Triclinic SbI3F8 from first principles

This crystal was derived from SbI3Cl8 (P-1) by replacing Cl by F.

How was it computed?
The geometry is from PBE+D3(BJ) (GPAW, 600 eV cutoff) under symmetry constraints. Single-point runs followed with r2SCAN+rVV10 (VASP). Values from the machine-learned potential SevenNet-0+D3(BJ) follow a separate relaxation.

Computing times, on virtual CPUs of a shared server
Method | k-points | One run
PBE+D3(BJ) (GPAW) | 4×4×3 | 2.9 min on 4 CPUs
r2SCAN+rVV10 (VASP) | 4×4×3 | not given
SevenNet-0+D3(BJ) | n/a | under 1 s on 1 CPU
One run is the wall time to compute the 12-atom cell from scratch, at fixed geometry with those k-points, plus any analysis of its bands, orbitals and charges, which differs between methods.

Spin-orbit coupling is left out of the properties listed below, though the crystal holds I. The formation energy's elemental references include the I2 molecule.

Where are the atoms?
The crystal is triclinic, P-1 (No. 2), with a = 5.913 Å, b = 6.373 Å, c = 7.264 Å, α = 79.5°, β = 86.3°, γ = 88.4°. Its sites are F 2i (0.295, 0.211, 0.567), 2i (0.754, 0.515, 0.018), 2i (0.754, 0.178, 0.536), 2i (0.494, 0.137, 0.246); Sb 1f (1/2, 0, 1/2); I 1a (0, 0, 0), 2i (0.242, 0.633, 0.197).

What does the calculation predict?
Property | Method and value
Band gap (eV) | PBE+D3(BJ) gives 1.54, r2SCAN+rVV10 gives 1.85
Formation energy (eV/atom) | PBE+D3(BJ) gives −1.681, SevenNet-0+D3(BJ) gives −1.663
Volume per atom (Å³) | PBE+D3(BJ) gives 22.38, SevenNet-0+D3(BJ) gives 21.60
Bulk modulus (GPa) | SevenNet-0+D3(BJ) gives 8

In PBE+D3(BJ) the gap is indirect; the valence edge is mainly I p; the conduction edge is mainly I p and F p. Local-orbital LDA in the program SIESTA disagrees on the volume per atom, giving 17.27 Å³.

What is known of its stability?
At 0 K, local-orbital LDA in the program SIESTA finds no imaginary vibration at the zone centre, though SevenNet-0+D3(BJ) finds a vibration that is very soft or unstable.